Relaxed structures: TiCu

In TiCu, every Ti atom was replaced by Co, Mo or W. Each began in the structure of TiCu, and the atoms and the lattice relaxed within its symmetry.

MoCu (P4/nmm), unstable to distortion according to a learned potential, relaxed in PBEsol (VASP):
{"group": "P4/nmm", "origin": 2, "cell": {"a": 3.158, "c": 5.481}, "sites": [["Cu", "2c", 0.25, 0.25, 0.8968], ["Mo", "2c", 0.25, 0.25, 0.3787]]}

WCu (P4/nmm), relaxed in PBEsol (VASP):
{"group": "P4/nmm", "origin": 2, "cell": {"a": 3.177, "c": 5.495}, "sites": [["Cu", "2c", 0.25, 0.25, 0.897], ["W", "2c", 0.25, 0.25, 0.3767]]}

MoCu (P4/nmm), held on the lattice of TiCu, relaxed in PBEsol (VASP):
{"group": "P4/nmm", "origin": 2, "cell": {"a": 3.077, "c": 5.84}, "sites": [["Cu", "2c", 0.25, 0.25, 0.8969], ["Mo", "2c", 0.25, 0.25, 0.3807]]}
